Crystal record: RbNa2Sc3Se6 (Cm)

This crystal was derived from KScSe2 (R3m) by replacing 66.7% of the K by Na in an ordered pattern, then replacing K by Rb.

Method
The geometry is from r2SCAN (our DFT code, 500 eV cutoff) under symmetry constraints. Single-point runs followed with the hybrid HSE06 (our DFT code). Values from PBEsol (our DFT code) and the machine-learned potential PET-OMat-S follow a separate relaxation.

Computing times, on virtual CPUs of a shared AMD EPYC server
Method | k-points | One run
r2SCAN (our DFT code) | 5×5×4 | 2.3 min on 1 CPU
PBEsol (our DFT code) | 5×5×4 | 84 s on 1 CPU
LAK (VASP) | 5×5×4 | not given
TASK (VASP) | 5×5×4 | not given
HSE06 (our DFT code) | 3×3×2 | 46 s on 2 CPUs
PET-OMat-S | n/a | under 1 s on 1 CPU
One run is the wall time to compute the 12-atom cell from scratch, at fixed geometry with those k-points, plus any analysis of its bands, orbitals and charges, which differs between methods.

Structure
The crystal is monoclinic (Cm). Its primitive cell in POSCAR format:
RbNa2Sc3Se6
1.0
5.9306 -3.424 -0.0003
5.9294 3.4219 -0.0001
-1.9771 1.1415 7.4354
Na Rb Sc Se
2 1 3 6
Direct
0.0017 0.9995 0.0014
0.6679 0.6672 0.0014
0.3347 0.3333 0.9999
0.4974 0.6662 0.4935
0.8302 0.0005 0.4935
0.1653 0.3333 0.4939
0.0871 0.674 0.2914
0.4278 0.9927 0.2914
0.7752 0.3333 0.2911
0.2319 0.992 0.6972
0.5725 0.3333 0.695
0.8906 0.6747 0.6972

Rb has 6 Se at 3.19 to 3.25 Å; Na has 6 Se at 3.10 to 3.21 Å; Sc has 6 Se at 2.67 to 2.79 Å.

Properties
Property | r2SCAN | HSE06 | PBEsol | PET-OMat-S
Band gap (eV) | 1.76 | 2.34 | 1.27 | n/a
Formation energy (eV/atom) | −1.802 | n/a | −1.557 | −1.540
Volume per atom (Å³) | 25.15 | n/a | 24.38 | 25.55
Mean static permittivity | 16.3 | n/a | 17.9 | n/a
Bulk modulus (GPa) | n/a | n/a | 44 | 40
Mean electronic permittivity | 6.03 | n/a | 7.12 | n/a

In r2SCAN the gap is indirect; the valence edge is mainly Se p; the conduction edge is mainly Sc d.

Stability
At 0 K, r2SCAN finds no imaginary vibration at the zone centre.